Relaxed structures: SiO2

In SiO2, every Si atom was replaced by C or Ge. Each began in the structure of SiO2, and the atoms and the lattice relaxed within its symmetry.

CO2 (P6222), unstable to distortion according to a learned potential, relaxed in r2SCAN:
{"group": "P6_222", "cell": {"a": 4.246, "c": 4.623}, "sites": [["C", "3c", 0, 0.5, "2/3"], ["O", "6j", 0.19, 0.38, 0.5]]}
